Computed properties of Li2CdSiO4 (C2221)

Li2CdSiO4 was derived from Li2CdGeO4 (C2221; itself made from LiAlO2 by substitution) by replacing Ge by Si.

How was it computed?
We optimised the atoms and lattice with plane-wave PBE in VASP, keeping the symmetry. We then ran the hybrid HSE06@PBE (GPAW) on the result. For comparison we relaxed it with the machine-learned potential MACE-MPA-0+D3(BJ).

Computing times, on virtual CPUs of a shared server
Method | k-points | One run
PBE (VASP) | 4×4×4 | not given
revTPSS (VASP) | 4×4×4 | not given
HSE06@PBE (GPAW) | 3×3×2 | 2 min on 4 CPUs
MACE-MPA-0+D3(BJ) | n/a | under 1 s on 1 CPU
One run is the wall time to compute the 16-atom cell from scratch, at fixed geometry with those k-points, plus any analysis of its bands, orbitals and charges, which differs between methods.

Where are the atoms?
data_Li2CdSiO4
_symmetry_space_group_name_H-M 'C2221'
_symmetry_Int_Tables_number 20
_cell_length_a 7.488
_cell_length_b 8.088
_cell_length_c 6.389
_cell_angle_alpha 90
_cell_angle_beta 90
_cell_angle_gamma 90
loop_
_atom_site_label
_atom_site_fract_x
_atom_site_fract_y
_atom_site_fract_z
Li1 0.6737 0 0
Li2 0 0.193 0.25
O1 0.0372 0.3393 0.4805
O2 0.2033 0.0201 0.2143
Si1 0.3266 0 0
Cd1 0 0.18 0.75

Li has 4 O at 1.91 to 2.08 Å; Cd has 4 O at 2.17 to 2.23 Å; Si has 4 O at 1.66 Å.

What does the calculation predict?
Property | Method and value
Band gap (eV) | PBE gives 2.89, HSE06@PBE gives 4.42
Formation energy (eV/atom) | PBE gives −2.180, MACE-MPA-0+D3(BJ) gives −2.353
Volume per atom (Å³) | PBE gives 12.09, MACE-MPA-0+D3(BJ) gives 11.83
Bulk modulus (GPa) | MACE-MPA-0+D3(BJ) gives 80
Harmonic-mean electron mass (m_e) | PBE gives 0.484

In PBE the gap is direct; the valence edge is mainly O p.

What is known of its stability?
At 0 K, MACE-MPA-0+D3(BJ) finds no imaginary vibration in a supercell of 64 atoms.